Relaxed structures: LaAlGe

In LaAlGe, every Ge atom was replaced by Si or Pb. Each began in the structure of LaAlGe, and the atoms and the lattice relaxed within its symmetry.

LaAlGe (I41md), relaxed in rev-vdW-DF2 (CP2K):
{"group": "I4_1md", "cell": {"a": 4.381, "c": 14.869}, "sites": [["Al", "4a", 0, 0, 0.083], ["Ge", "4a", 0, 0, 0.9161], ["La", "4a", 0, 0, 0.4994]]}

LaAlSi (I41md), relaxed in rev-vdW-DF2 (CP2K):
{"group": "I4_1md", "cell": {"a": 4.325, "c": 14.69}, "sites": [["Al", "4a", 0, 0, 0.0829], ["La", "4a", 0, 0, 0.4994], ["Si", "4a", 0, 0, 0.9162]]}

LaAlPb (I41md), unstable to distortion according to a learned potential, relaxed in r2SCAN (VASP):
{"group": "I4_1md", "cell": {"a": 4.599, "c": 15.948}, "sites": [["Al", "4a", 0, 0, 0.0826], ["La", "4a", 0, 0, 0.4992], ["Pb", "4a", 0, 0, "11/12"]]}

LaAlPb (I41md), unstable to distortion according to a learned potential, relaxed in rev-vdW-DF2 (CP2K):
{"group": "I4_1md", "cell": {"a": 4.587, "c": 16.24}, "sites": [["Al", "4a", 0, 0, 0.0818], ["La", "4a", 0, 0, 0.4996], ["Pb", "4a", 0, 0, 0.9171]]}

LaAlPb (I41md), held on the lattice of LaAlGe, relaxed in r2SCAN (VASP):
{"group": "I4_1md", "cell": {"a": 4.372, "c": 14.756}, "sites": [["Al", "4a", 0, 0, 0.0839], ["La", "4a", 0, 0, 0.4988], ["Pb", "4a", 0, 0, 0.9158]]}

LaAlPb (I41md), held on the lattice of LaAlGe, relaxed in rev-vdW-DF2 (CP2K):
{"group": "I4_1md", "cell": {"a": 4.381, "c": 14.87}, "sites": [["Al", "4a", 0, 0, 0.0836], ["La", "4a", 0, 0, 0.4988], ["Pb", "4a", 0, 0, 0.916]]}
